Relaxed structures: Mg2SeTe

In Mg2SeTe, one Mg atom in 16 (site 4 of 4) was replaced by Cu, Ga or In. All runs used one cell of 32 atoms, in which the atoms and the lattice relaxed.

Cu substituting for Mg (site 4 of 4) in Mg2SeTe (Cm), 1 in 16, spin-polarized, relaxed in HSE06:
32
Lattice="-5.8945 -2.2018 -7.3302 -7.2756 6.6031 0.0355 1.3804 8.8026 -7.3635" pbc="T T T"
Te -11.062 10.97 -13.168
Mg -8.32 10.997 -12.727
Te -7.715 8.799 -11.067
Mg -4.944 4.346 -10.674
Mg -4.949 8.804 -10.681
Se -4.413 6.592 -9.453
Se -4.409 11.023 -9.459
Se -4.323 2.19 -9.379
Mg -9.179 4.374 -8.906
Mg -1.891 6.624 -8.938
Cu -9.13 8.804 -8.863
Se -8.489 6.655 -7.829
Se -8.476 10.95 -7.83
Se -1.208 8.815 -7.676
Se -8.483 2.188 -7.642
Mg -5.93 6.631 -7.362
Mg -5.919 10.982 -7.362
Mg -5.902 2.207 -7.345
Mg 1.369 8.789 -7.35
Te -5.164 4.426 -5.873
Te -5.18 0.003 -5.838
Te -5.153 8.807 -5.835
Mg -2.399 4.366 -5.561
Mg -9.681 6.657 -5.52
Mg -2.411 8.789 -5.385
Te -1.787 2.21 -3.932
Te -9.085 4.461 -3.919
Te -1.778 6.534 -3.929
Mg -6.362 4.418 -3.374
Mg -6.332 8.841 -3.314
Se -5.814 6.602 -2.077
Mg -3.266 2.206 -1.561

Cu substituting for Mg (site 4 of 4) in Mg2SeTe (Cm), 1 in 16, spin-polarized, relaxed in PBEsol (doubtful: it relaxed to a cell whose proportions differ from the given one's by over 8%):
32
Lattice="-5.8636 -2.194 -7.2821 -7.2482 6.5714 0.0464 1.3847 8.7586 -7.3207" pbc="T T T"
Te -11.008 10.906 -13.076
Mg -8.271 10.923 -12.634
Te -7.693 8.751 -10.959
Mg -4.898 4.318 -10.595
Mg -4.935 8.76 -10.618
Se -4.381 6.56 -9.395
Se -4.383 10.968 -9.401
Se -4.251 2.175 -9.307
Mg -1.869 6.577 -8.868
Mg -9.132 4.364 -8.828
Cu -9.118 8.757 -8.797
Se -8.456 6.657 -7.788
Se -8.441 10.858 -7.79
Se -8.446 2.175 -7.589
Se -1.193 8.768 -7.629
Mg -5.876 2.197 -7.312
Mg -5.911 6.61 -7.324
Mg 1.372 8.742 -7.312
Mg -5.9 10.918 -7.317
Te -5.153 0.004 -5.803
Te -5.139 4.408 -5.842
Te -5.114 8.762 -5.788
Mg -2.382 4.339 -5.542
Mg -9.635 6.64 -5.487
Mg -2.378 8.755 -5.338
Te -1.764 2.205 -3.896
Te -9.051 4.44 -3.885
Te -1.759 6.492 -3.89
Mg -6.333 4.396 -3.349
Mg -6.287 8.803 -3.277
Se -5.786 6.569 -2.058
Mg -3.257 2.193 -1.545

Cu substituting for Mg (site 4 of 4) in Mg2SeTe (Cm), 1 in 16, spin-polarized, relaxed in r2SCAN:
32
Lattice="-5.8829 -2.2017 -7.3152 -7.2697 6.6021 0.0424 1.3855 8.8004 -7.3542" pbc="T T T"
Te -11.045 10.965 -13.143
Mg -8.302 10.989 -12.703
Te -7.705 8.796 -11.04
Mg -4.919 4.346 -10.65
Mg -4.942 8.803 -10.662
Se -4.292 2.189 -9.358
Se -4.399 6.592 -9.436
Se -4.397 11.02 -9.443
Mg -9.16 4.38 -8.878
Mg -1.879 6.615 -8.917
Cu -9.129 8.801 -8.845
Se -8.481 6.668 -7.809
Se -8.469 10.933 -7.812
Se -1.202 8.812 -7.665
Se -8.471 2.187 -7.626
Mg -5.923 6.636 -7.354
Mg -5.914 10.975 -7.352
Mg -5.892 2.208 -7.337
Mg 1.372 8.785 -7.345
Te -5.159 4.427 -5.865
Te -5.174 0.004 -5.829
Te -5.142 8.805 -5.822
Mg -2.395 4.362 -5.553
Mg -9.669 6.663 -5.503
Mg -2.399 8.788 -5.374
Te -1.775 2.212 -3.919
Te -9.075 4.459 -3.906
Te -1.768 6.53 -3.917
Mg -6.351 4.417 -3.362
Mg -6.312 8.838 -3.298
Se -5.803 6.599 -2.068
Mg -3.263 2.205 -1.554

Ga substituting for Mg (site 4 of 4) in Mg2SeTe (Cm), 1 in 16, spin-polarized, relaxed in HSE06:
32
Lattice="-5.936 -2.2079 -7.4826 -7.2698 6.6223 -0.0093 1.3343 8.8299 -7.4728" pbc="T T T"
Te -11.108 11.052 -13.453
Mg -8.359 11.048 -13.037
Te -7.786 8.828 -11.453
Mg -5.045 4.434 -10.935
Mg -5.041 8.833 -10.916
Se -4.514 2.204 -9.666
Se -4.477 6.629 -9.635
Se -4.479 11.04 -9.639
Mg -9.221 4.369 -9.082
Mg -1.947 6.668 -9.074
Ga -9.222 8.829 -9.053
Se -8.508 2.181 -7.854
Se -8.482 11.123 -7.851
Se -8.488 6.536 -7.848
Se -1.239 8.857 -7.845
Mg -5.936 2.205 -7.485
Mg -5.921 6.6 -7.479
Mg -5.918 11.06 -7.481
Te -5.194 -0.001 -5.973
Te -5.163 4.4 -5.975
Te -5.194 8.83 -5.991
Mg -2.407 4.422 -5.563
Mg -9.701 6.609 -5.577
Mg -2.442 8.825 -5.563
Te -1.835 2.2 -4.004
Te -9.095 4.418 -3.993
Te -1.836 6.629 -3.986
Mg -6.368 4.414 -3.46
Mg -6.38 8.808 -3.469
Se -5.815 6.615 -2.163
Mg -3.283 2.208 -1.612
Mg -0.001 0.003 -0.003

Ga substituting for Mg (site 4 of 4) in Mg2SeTe (Cm), 1 in 16, spin-polarized, relaxed in PBEsol (doubtful: it relaxed to a cell whose proportions differ from the given one's by over 8%):
32
Lattice="-5.9037 -2.1994 -7.4468 -7.2398 6.5989 -0.0022 1.337 8.7997 -7.4461" pbc="T T T"
Te -11.051 11.009 -13.393
Mg -8.306 11.01 -12.98
Te -7.746 8.798 -11.394
Mg -5.003 4.415 -10.884
Mg -5.006 8.802 -10.87
Se -4.457 2.198 -9.615
Se -4.452 6.606 -9.594
Se -4.454 11.002 -9.6
Mg -9.175 4.362 -9.03
Mg -1.933 6.638 -9.032
Ga -9.165 8.798 -9.016
Se -8.463 2.177 -7.818
Se -8.46 6.546 -7.822
Se -1.228 8.822 -7.817
Se -8.454 11.052 -7.828
Mg -5.901 2.199 -7.455
Mg -5.897 6.583 -7.45
Mg -5.894 11.016 -7.455
Te -5.165 8.8 -5.962
Te -5.167 0 -5.945
Te -5.139 4.39 -5.948
Mg -2.39 4.404 -5.539
Mg -9.653 6.593 -5.542
Mg -2.42 8.792 -5.539
Te -1.821 2.196 -3.973
Te -9.056 4.404 -3.962
Te -1.821 6.603 -3.961
Mg -6.335 4.4 -3.439
Mg -6.339 8.781 -3.445
Se -5.788 6.593 -2.149
Mg -3.273 2.2 -1.594
Mg -0.004 0.001 -0.008

Ga substituting for Mg (site 4 of 4) in Mg2SeTe (Cm), 1 in 16, spin-polarized, relaxed in r2SCAN:
32
Lattice="-5.9303 -2.2095 -7.4704 -7.2638 6.6268 -0.0083 1.335 8.8367 -7.4624" pbc="T T T"
Te -11.096 11.059 -13.437
Mg -8.35 11.054 -13.011
Te -7.789 8.834 -11.416
Mg -5.031 4.438 -10.917
Mg -5.038 8.84 -10.894
Se -4.502 2.205 -9.656
Se -4.471 6.635 -9.623
Se -4.471 11.049 -9.628
Mg -9.213 4.365 -9.065
Mg -1.944 6.68 -9.059
Ga -9.217 8.835 -9.023
Se -8.5 2.178 -7.838
Se -8.483 6.53 -7.837
Se -1.24 8.868 -7.829
Se -8.473 11.142 -7.843
Mg -5.928 2.206 -7.478
Mg -5.919 6.604 -7.474
Mg -5.914 11.068 -7.477
Te -5.194 0 -5.964
Te -5.157 4.404 -5.971
Te -5.191 8.836 -5.988
Mg -2.4 4.425 -5.559
Mg -9.694 6.615 -5.57
Mg -2.441 8.832 -5.548
Te -1.829 2.202 -3.998
Te -9.086 4.423 -3.986
Te -1.83 6.631 -3.979
Mg -6.359 4.417 -3.455
Mg -6.366 8.812 -3.463
Se -5.809 6.618 -2.16
Mg -3.279 2.209 -1.608
Mg -0.003 0.003 -0.007

In substituting for Mg (site 4 of 4) in Mg2SeTe (Cm), 1 in 16, spin-polarized, relaxed in HSE06:
32
Lattice="-5.9813 -2.2181 -7.5107 -7.3024 6.6533 -0.0276 1.3214 8.8711 -7.4827" pbc="T T T"
Te -11.173 11.13 -13.494
Mg -8.425 11.107 -13.073
Te -7.814 8.87 -11.532
Mg -5.138 4.483 -10.985
Mg -5.076 8.876 -10.96
Se -4.708 2.215 -9.756
Se -4.51 6.665 -9.672
Se -4.514 11.09 -9.675
Mg -9.298 4.347 -9.124
Mg -1.975 6.742 -9.097
In -9.327 8.87 -8.998
Se -8.583 2.169 -7.89
Se -1.258 8.922 -7.867
Se -8.482 6.426 -7.823
Se -8.476 11.312 -7.822
Mg -6.012 2.211 -7.515
Mg -5.921 6.601 -7.493
Mg -5.92 11.143 -7.494
Te -5.219 0 -6.016
Te -5.171 4.392 -5.998
Te -5.237 8.872 -6.03
Mg -2.416 4.458 -5.556
Mg -9.76 6.604 -5.603
Mg -2.481 8.879 -5.594
Te -1.871 2.192 -4.044
Te -9.131 4.428 -4.011
Te -1.884 6.688 -4.003
Mg -6.398 4.429 -3.487
Mg -6.454 8.825 -3.518
Se -5.85 6.643 -2.193
Mg -3.302 2.217 -1.637
Mg -0.001 0.006 -0.008

In substituting for Mg (site 4 of 4) in Mg2SeTe (Cm), 1 in 16, spin-polarized, relaxed in PBEsol (doubtful: it relaxed to a cell whose proportions differ from the given one's by over 8%):
32
Lattice="-5.9514 -2.2101 -7.477 -7.274 6.6311 -0.0215 1.3228 8.8419 -7.4563" pbc="T T T"
Te -11.12 11.091 -13.437
Mg -8.377 11.073 -13.018
Te -7.774 8.84 -11.48
Mg -5.101 4.467 -10.937
Mg -5.043 8.847 -10.917
Se -4.663 2.209 -9.71
Se -4.487 6.644 -9.635
Se -4.492 11.054 -9.64
Mg -9.258 4.336 -9.077
Mg -1.965 6.717 -9.059
In -9.275 8.84 -8.963
Se -8.542 2.165 -7.855
Se -8.451 6.426 -7.795
Se -1.249 8.89 -7.84
Se -8.448 11.253 -7.797
Mg -5.981 2.206 -7.484
Mg -5.894 6.583 -7.464
Mg -5.895 11.102 -7.469
Te -5.195 0.001 -5.992
Te -5.145 4.38 -5.972
Te -5.213 8.844 -6.004
Mg -9.718 6.588 -5.571
Mg -2.464 8.847 -5.572
Mg -2.398 4.44 -5.53
Te -1.859 2.186 -4.015
Te -9.092 4.415 -3.982
Te -1.872 6.665 -3.98
Mg -6.366 4.416 -3.468
Mg -6.417 8.796 -3.495
Se -5.826 6.621 -2.18
Mg -3.293 2.209 -1.621
Mg -0.005 0.004 -0.012

In substituting for Mg (site 4 of 4) in Mg2SeTe (Cm), 1 in 16, spin-polarized, relaxed in r2SCAN:
32
Lattice="-5.9799 -2.2196 -7.4992 -7.2976 6.6569 -0.0297 1.3193 8.877 -7.4699" pbc="T T T"
Te -11.167 11.138 -13.48
Mg -8.423 11.109 -13.042
Te -7.829 8.875 -11.482
Mg -5.131 4.487 -10.968
Mg -5.081 8.882 -10.938
Se -4.709 2.215 -9.75
Se -4.506 6.67 -9.662
Se -4.509 11.098 -9.667
Mg -9.296 4.341 -9.111
Mg -1.975 6.756 -9.083
In -9.339 8.876 -8.946
Se -8.582 2.165 -7.874
Se -8.476 6.415 -7.815
Se -1.262 8.933 -7.848
Se -8.466 11.334 -7.816
Mg -6.011 2.211 -7.51
Mg -5.919 6.604 -7.489
Mg -5.915 11.151 -7.491
Te -5.223 0.001 -6.009
Te -5.164 4.394 -5.998
Te -5.236 8.878 -6.031
Mg -2.41 4.46 -5.553
Mg -9.757 6.609 -5.602
Mg -2.483 8.889 -5.575
Te -1.867 2.193 -4.041
Te -9.123 4.434 -4.009
Te -1.88 6.69 -3.998
Mg -6.39 4.432 -3.486
Mg -6.444 8.827 -3.516
Se -5.845 6.645 -2.194
Mg -3.299 2.218 -1.635
Mg -0.004 0.007 -0.012
